Crystal record: CoAgAl6 (R-3)

This crystal was derived from CoCuSn6 (R-3) by replacing Cu by Ag, then replacing Sn by Al.

We optimised the atoms and lattice with plane-wave PBEsol, keeping the symmetry. For comparison we relaxed it with the hybrid HSE06, the hybrid HISS+SOC and the machine-learned potential PET-OMat-S.

Computing times, on virtual CPUs of a shared AMD EPYC server
Method | k-points | One run
PBEsol | 7×7×7 | 40 s on 1 CPU
r2SCAN | 7×7×7 | 27 s on 1 CPU
HSE06 | 6×6×6 | 34 s on 4 CPUs
HISS+SOC | 6×6×6 | 2.8 min on 12 CPUs
PET-OMat-S | n/a | under 1 s on 1 CPU
One run is the wall time to compute the 8-atom cell from scratch, at fixed geometry with those k-points, plus any analysis of its bands, orbitals and charges, which differs between methods.

The cell's proportions changed by 52% as it relaxed. A machine-learned potential finds that this structure, once disturbed, distorts and gains at least 199 meV per atom. PBEsol: This metal's shear constants change too much with the k-mesh or smearing to give. The properties listed below are for a state with no moment on Co. HSE06 tends to make a metal's bands too wide and its moments too large, so a GGA is often nearer to measurement. HISS+SOC tends to make a metal's bands too wide and its moments too large, so a GGA is often nearer to measurement. HISS is a doubly range-separated hybrid on PBE, with exact exchange only at middle range. The density of states is a broadened average over interpolated bands, and can be 20% or more from the value at the Fermi level itself.

Method | Formation energy (eV/atom) | Volume per atom (Å³) | Density of states at E_F (states/eV per atom) | Highest phonon at Γ (cm⁻¹)
PBEsol | 0.098 | 18.33 | 0.41 | 398
HSE06 | 0.156 | 18.42 | 0.32 | 400
HISS+SOC | n/a | 18.24 | 0.31 | n/a
PET-OMat-S | 0.085 | 18.91 | n/a | 373

It has no band gap in PBEsol. It has none in HSE06 or HISS+SOC either.

At 0 K, PBEsol finds it unstable against strain. In PBEsol it is unstable against its elements.

The crystal is trigonal (R-3). Its primitive cell in POSCAR format:
CoAgAl6
1.0
2.5382 1.4654 6.5706
-2.5382 1.4654 6.5706
0 -2.9308 6.5706
Co Ag Al
1 1 6
Direct
0 0 0
0.5 0.5 0.5
0.5698 0.9491 0.2625
0.4302 0.0509 0.7375
0.9491 0.2625 0.5698
0.0509 0.7375 0.4302
0.2625 0.5698 0.9491
0.7375 0.4302 0.0509